Relaxed structures: MgCo

One point defect at a time was put into MgCo: Co vacancy (site 2 of 2); Co interstitial; N interstitial. The perfect cell has 24 atoms. Its lattice was held, and the atoms relaxed.

A neutral Co vacancy (site 2 of 2) in MgCo (Fd-3m), 24-atom cell, spin-polarized, relaxed in r2SCAN:
{"group": "R3m", "cell": {"a": 8.024, "c": 19.655}, "sites": [["Co", "3a", 0, 0, 0.3758], ["Co", "3a", 0, 0, 0.5794], ["Co", "9b", 0.1059, 0.2119, 0.4725], ["Co", "9b", 0.1722, 0.3445, 0.2111], ["Co", "9b", 0.2003, 0.1001, 0.2722], ["Mg", "9b", 0.0606, 0.5303, 0.7332], ["Mg", "9b", 0.0665, 0.5332, 0.4837], ["Mg", "9b", 0.2001, 0.4003, 0.3505], ["Mg", "9b", 0.2009, 0.4017, 0.6007]]}

A neutral Co vacancy (site 2 of 2) in MgCo (Fd-3m), 24-atom cell, spin-polarized, relaxed in PBEsol:
{"group": "R3m", "cell": {"a": 7.923, "c": 19.406}, "sites": [["Co", "3a", 0, 0, 0.3736], ["Co", "3a", 0, 0, 0.5763], ["Co", "9b", 0.1024, 0.2048, 0.4743], ["Co", "9b", 0.1677, 0.3354, 0.2115], ["Co", "9b", 0.2018, 0.1009, 0.2728], ["Mg", "9b", 0.0564, 0.5282, 0.7328], ["Mg", "9b", 0.0619, 0.531, 0.4844], ["Mg", "9b", 0.199, 0.398, 0.3504], ["Mg", "9b", 0.1992, 0.3985, 0.5995]]}

A neutral Co interstitial in MgCo (Fd-3m), 24-atom cell, spin-polarized, relaxed in r2SCAN:
{"group": "F-43m", "cell": {"a": 11.348}, "sites": [["Co", "4d", 0.25, 0.25, 0.75], ["Co", "16e", 0.0792, 0.0792, 0.5792], ["Co", "16e", 0.1243, 0.1243, 0.3757], ["Co", "16e", 0.1721, 0.1721, 0.1721], ["Mg", "24f", 0, 0, 0.1983], ["Mg", "24g", 0.0362, 0.25, 0.75]]}

A neutral Co interstitial in MgCo (Fd-3m), 24-atom cell, spin-polarized, relaxed in PBEsol:
{"group": "F-43m", "cell": {"a": 11.204}, "sites": [["Co", "4d", 0.25, 0.25, 0.75], ["Co", "16e", 0.0779, 0.0779, 0.5779], ["Co", "16e", 0.1241, 0.1241, 0.3759], ["Co", "16e", 0.1735, 0.1735, 0.1735], ["Mg", "24f", 0, 0, 0.2007], ["Mg", "24g", 0.0357, 0.25, 0.75]]}

A neutral N interstitial in MgCo (Fd-3m), 24-atom cell, spin-polarized, relaxed in r2SCAN:
{"group": "F-43m", "cell": {"a": 11.348}, "sites": [["Co", "16e", 0.0726, 0.0726, 0.5726], ["Co", "16e", 0.129, 0.129, 0.371], ["Co", "16e", 0.1702, 0.1702, 0.1702], ["Mg", "24f", 0, 0, 0.1977], ["Mg", "24g", 0.0596, 0.25, 0.75], ["N", "4d", 0.25, 0.25, 0.75]]}

A neutral N interstitial in MgCo (Fd-3m), 24-atom cell, spin-polarized, relaxed in PBEsol:
{"group": "F-43m", "cell": {"a": 11.204}, "sites": [["Co", "16e", 0.0744, 0.0744, 0.5744], ["Co", "16e", 0.1255, 0.1255, 0.3745], ["Co", "16e", 0.1726, 0.1726, 0.1726], ["Mg", "24f", 0, 0, 0.2019], ["Mg", "24g", 0.0566, 0.25, 0.75], ["N", "4d", 0.25, 0.25, 0.75]]}
